Relaxed structures: NdRh6Ge4

Hydrostatic pressure was applied to NdRh6Ge4. The atoms and the lattice relaxed at each pressure.

NdRh6Ge4 (P-6m2), relaxed in AM05 (Quantum ESPRESSO):
{"group": "P-6m2", "cell": {"a": 7.11, "c": 3.84}, "sites": [["Ge", "1c", "1/3", "2/3", 0], ["Ge", "3k", 0.3972, 0.1986, 0.5], ["Nd", "1a", 0, 0, 0], ["Rh", "3j", 0.5331, 0.0663, 0], ["Rh", "3k", 0.2011, 0.4023, 0.5]]}

NdRh6Ge4 (P-6m2), relaxed in SG4 (VASP):
{"group": "P-6m2", "cell": {"a": 7.119, "c": 3.842}, "sites": [["Ge", "1c", "1/3", "2/3", 0], ["Ge", "3k", 0.3969, 0.1985, 0.5], ["Nd", "1a", 0, 0, 0], ["Rh", "3j", 0.5332, 0.0664, 0], ["Rh", "3k", 0.201, 0.4021, 0.5]]}

NdRh6Ge4 (P-6m2), at 4 GPa, relaxed in r2SCAN (VASP):
{"group": "P-6m2", "cell": {"a": 7.117, "c": 3.838}, "sites": [["Ge", "1c", "1/3", "2/3", 0], ["Ge", "3k", 0.3975, 0.1987, 0.5], ["Nd", "1a", 0, 0, 0], ["Rh", "3j", 0.533, 0.066, 0], ["Rh", "3k", 0.2004, 0.4008, 0.5]]}

NdRh6Ge4 (P-6m2), at 4 GPa, relaxed in PBEsol (VASP):
{"group": "P-6m2", "cell": {"a": 7.08, "c": 3.816}, "sites": [["Ge", "1c", "1/3", "2/3", 0], ["Ge", "3k", 0.3967, 0.1983, 0.5], ["Nd", "1a", 0, 0, 0], ["Rh", "3j", 0.5332, 0.0663, 0], ["Rh", "3k", 0.2006, 0.4012, 0.5]]}

NdRh6Ge4 (P-6m2), at 8 GPa, relaxed in r2SCAN (VASP):
{"group": "P-6m2", "cell": {"a": 7.075, "c": 3.814}, "sites": [["Ge", "1c", "1/3", "2/3", 0], ["Ge", "3k", 0.3976, 0.1988, 0.5], ["Nd", "1a", 0, 0, 0], ["Rh", "3j", 0.533, 0.066, 0], ["Rh", "3k", 0.2002, 0.4004, 0.5]]}

NdRh6Ge4 (P-6m2), at 8 GPa, relaxed in PBEsol (VASP):
{"group": "P-6m2", "cell": {"a": 7.04, "c": 3.793}, "sites": [["Ge", "1c", "1/3", "2/3", 0], ["Ge", "3k", 0.3967, 0.1984, 0.5], ["Nd", "1a", 0, 0, 0], ["Rh", "3j", 0.5331, 0.0663, 0], ["Rh", "3k", 0.2004, 0.4008, 0.5]]}

NdRh6Ge4 (P-6m2), at 12 GPa, relaxed in r2SCAN (VASP):
{"group": "P-6m2", "cell": {"a": 7.037, "c": 3.792}, "sites": [["Ge", "1c", "1/3", "2/3", 0], ["Ge", "3k", 0.3976, 0.1988, 0.5], ["Nd", "1a", 0, 0, 0], ["Rh", "3j", 0.533, 0.066, 0], ["Rh", "3k", 0.2, 0.4001, 0.5]]}

NdRh6Ge4 (P-6m2), at 12 GPa, relaxed in PBEsol (VASP):
{"group": "P-6m2", "cell": {"a": 7.003, "c": 3.771}, "sites": [["Ge", "1c", "1/3", "2/3", 0], ["Ge", "3k", 0.3968, 0.1984, 0.5], ["Nd", "1a", 0, 0, 0], ["Rh", "3j", 0.5331, 0.0663, 0], ["Rh", "3k", 0.2002, 0.4005, 0.5]]}

NdRh6Ge4 (P-6m2), at 16 GPa, relaxed in r2SCAN (VASP):
{"group": "P-6m2", "cell": {"a": 7.001, "c": 3.772}, "sites": [["Ge", "1c", "1/3", "2/3", 0], ["Ge", "3k", 0.3977, 0.1988, 0.5], ["Nd", "1a", 0, 0, 0], ["Rh", "3j", 0.533, 0.066, 0], ["Rh", "3k", 0.1999, 0.3998, 0.5]]}

NdRh6Ge4 (P-6m2), at 16 GPa, relaxed in PBEsol (VASP):
{"group": "P-6m2", "cell": {"a": 6.969, "c": 3.751}, "sites": [["Ge", "1c", "1/3", "2/3", 0], ["Ge", "3k", 0.3968, 0.1984, 0.5], ["Nd", "1a", 0, 0, 0], ["Rh", "3j", 0.5331, 0.0662, 0], ["Rh", "3k", 0.2001, 0.4001, 0.5]]}

NdRh6Ge4 (P-6m2), at 16 GPa, relaxed in AM05 (Quantum ESPRESSO):
{"group": "P-6m2", "cell": {"a": 6.956, "c": 3.75}, "sites": [["Ge", "1c", "1/3", "2/3", 0], ["Ge", "3k", 0.3973, 0.1986, 0.5], ["Nd", "1a", 0, 0, 0], ["Rh", "3j", 0.5331, 0.0662, 0], ["Rh", "3k", 0.2003, 0.4006, 0.5]]}

NdRh6Ge4 (P-6m2), at 16 GPa, relaxed in SG4 (VASP):
{"group": "P-6m2", "cell": {"a": 6.964, "c": 3.752}, "sites": [["Ge", "1c", "1/3", "2/3", 0], ["Ge", "3k", 0.397, 0.1985, 0.5], ["Nd", "1a", 0, 0, 0], ["Rh", "3j", 0.5331, 0.0663, 0], ["Rh", "3k", 0.2002, 0.4005, 0.5]]}
